Relaxed structures: Nb2Cu

Films of Nb2Cu with (101) faces were cut to different thicknesses. Each has the bulk's composition, and bare surfaces. The in-plane lattice was held at the bulk's, and all atoms relaxed.

The (101) surface of Nb2Cu (I4/mcm), 3.8 Å film, relaxed in r2SCAN:
6
Lattice="5.071 0.0009 0 -1.1544 4.9378 0 0 0 15.6288" pbc="T T F"
Cu 3.347 1.421 6.736
Nb 2.084 3.72 6.743
Nb 0.746 0.526 7.417
Nb -0.295 3.139 8.212
Cu 2.175 2.245 8.893
Nb 2.283 4.884 8.886

The (101) surface of Nb2Cu (I4/mcm), 3.8 Å film, relaxed in PBEsol:
6
Lattice="5.0329 0 0 -1.1466 4.9006 0 0 0 15.6288" pbc="T T F"
Cu 3.321 1.408 6.727
Nb 2.047 3.678 6.755
Nb 0.746 0.532 7.41
Nb -0.3 3.105 8.219
Cu 2.158 2.229 8.902
Nb 2.286 4.86 8.874

The (101) surface of Nb2Cu (I4/mcm), 5.7 Å film, relaxed in r2SCAN:
9
Lattice="5.071 0.0009 0 -1.1544 4.9378 0 0 0 17.5339" pbc="T T F"
Cu 3.327 1.401 6.745
Nb 2.147 3.771 6.744
Nb 0.744 0.473 7.383
Nb -0.306 2.995 8.387
Cu 2.168 2.272 8.767
Nb 3.436 0.028 9.147
Nb 0.741 0.476 10.15
Nb 3.633 2.593 10.79
Cu 1.056 3.202 10.789

The (101) surface of Nb2Cu (I4/mcm), 5.7 Å film, relaxed in PBEsol:
9
Lattice="5.0329 0 0 -1.1466 4.9006 0 0 0 17.5339" pbc="T T F"
Cu 3.309 1.406 6.744
Nb 2.1 3.752 6.762
Nb 0.759 0.456 7.395
Nb -0.304 2.964 8.388
Cu 2.15 2.253 8.767
Nb 3.402 0.025 9.146
Nb 0.718 0.489 10.139
Nb 3.622 2.545 10.772
Cu 1.061 3.188 10.79

The (101) surface of Nb2Cu (I4/mcm), 7.6 Å film, relaxed in r2SCAN:
12
Lattice="5.071 0.0009 0 -1.1544 4.9378 0 0 0 19.439" pbc="T T F"
Cu 3.27 1.43 6.704
Nb 1.584 3.632 6.705
Nb 0.724 0.592 7.245
Nb -0.395 3.008 8.442
Cu 2.147 2.19 8.786
Nb 2.368 4.896 8.951
Nb 0.843 0.602 10.488
Cu 1.064 3.308 10.653
Nb 3.607 2.49 10.997
Nb 2.487 4.906 12.194
Nb 1.627 1.866 12.734
Cu -0.059 4.068 12.735

The (101) surface of Nb2Cu (I4/mcm), 7.6 Å film, relaxed in PBEsol:
12
Lattice="5.0329 0 0 -1.1466 4.9006 0 0 0 19.439" pbc="T T F"
Cu 3.251 1.415 6.723
Nb 1.585 3.602 6.725
Nb 0.716 0.578 7.274
Nb -0.39 2.99 8.457
Cu 2.132 2.179 8.785
Nb 2.338 4.867 8.965
Nb 0.848 0.589 10.474
Cu 1.055 3.277 10.654
Nb 3.577 2.465 10.982
Nb 2.471 4.878 12.165
Nb 1.601 1.854 12.714
Cu -0.064 4.04 12.716

The (101) surface of Nb2Cu (I4/mcm), 9.5 Å film, relaxed in r2SCAN:
15
Lattice="5.071 0.0009 0 -1.1544 4.9378 0 0 0 21.344" pbc="T T F"
Cu 3.333 1.452 6.695
Nb 1.843 3.739 6.691
Nb 0.775 0.575 7.309
Nb -0.296 3.005 8.416
Cu 2.228 2.245 8.764
Nb 2.39 4.908 8.991
Nb 0.87 0.585 10.305
Cu 1.064 3.252 10.672
Nb 3.582 2.456 11.039
Nb 2.374 4.92 12.353
Cu -0.182 4.156 12.581
Nb 1.133 1.872 12.928
Nb 3.594 2.362 14.035
Cu 5.019 0.114 14.649
Nb 1.36 4.122 14.653

The (101) surface of Nb2Cu (I4/mcm), 9.5 Å film, relaxed in PBEsol:
15
Lattice="5.0329 0 0 -1.1466 4.9006 0 0 0 21.344" pbc="T T F"
Cu 3.317 1.433 6.722
Nb 1.844 3.702 6.723
Nb 0.777 0.553 7.337
Nb -0.299 2.99 8.424
Cu 2.205 2.237 8.777
Nb 2.349 4.889 9.021
Nb 0.856 0.586 10.316
Cu 1.053 3.224 10.672
Nb 3.561 2.431 11.028
Nb 2.379 4.866 12.323
Cu -0.171 4.121 12.568
Nb 1.133 1.854 12.92
Nb 3.547 2.347 14.007
Cu 4.972 0.12 14.622
Nb 1.338 4.103 14.621
